Trigonal Ru4RhNi from first principles

The starting structure is that of Ru (P6_3/mmc), with 1/6 of the Ru replaced by Ni and 1/6 of the Ru replaced by Rh in one ordered arrangement.

How was it computed?
r2SCAN: meta-GGA DFT (our DFT code), gave the structure
HSE06: hybrid DFT (our DFT code), relaxed for itself
PET-OMat-S: machine-learned potential, relaxed for itself
BEEF-vdW: plane-wave DFT (VASP), relaxed for itself

Computing times, on virtual CPUs of a shared AMD EPYC server
Method | k-points | One run
r2SCAN (our DFT code) | 16×16×3 | 74 s on 1 CPU
BEEF-vdW (VASP) | 16×16×3 | not given
r2SCAN+rVV10 (our DFT code) | 16×16×3 | 51 s on 1 CPU
HSE06 (our DFT code) | 13×13×3 | 1.8 min on 6 CPUs
PET-OMat-S | n/a | under 1 s on 1 CPU
One run is the wall time to compute the 6-atom cell from scratch, at fixed geometry with those k-points, plus any analysis of its bands, orbitals and charges, which differs between methods.

The properties listed below are for a state with no moment on Ni. HSE06 tends to make a metal's bands too wide and its moments too large, so a GGA is often nearer to measurement. BEEF-vdW is a GGA with nonlocal correlation for dispersion forces, fitted with surface chemistry in mind. The density of states is a broadened average over interpolated bands, and can be 20% or more from the value at the Fermi level itself. The k-mesh alone can make changes of about 3% in the density of states, so its trend here is hardly resolved.

Where are the atoms?
The crystal is trigonal (P3m1). Its primitive cell in POSCAR format:
Ru4RhNi
1.0
2.6833 0 0
-1.3416 2.3238 0
0 0 12.6257
Ni Ru Rh
1 4 1
Direct
0.3333 0.6667 0.4166
0.6667 0.3333 0.2577
0.6667 0.3333 0.5794
0.3333 0.6667 0.7455
0.6667 0.3333 0.9129
0.3333 0.6667 0.0879

What is known of its stability?
At 0 K, PET-OMat-S finds no imaginary vibration at the zone centre. In r2SCAN it is unstable against its elements.

What does the calculation predict?
Method | Formation energy (eV/atom) | Volume per atom (Å³) | Bulk modulus (GPa) | Density of states at E_F (states/eV per atom)
r2SCAN | 0.071 | 13.12 | n/a | 0.99
HSE06 | 0.116 | 12.88 | n/a | 0.71
PET-OMat-S | 0.058 | 13.41 | 268 | n/a
BEEF-vdW | n/a | 13.58 | n/a | 1.13

It has no band gap in r2SCAN, and the states at the Fermi level are mainly Ru d and Ni d. It has none in HSE06 either.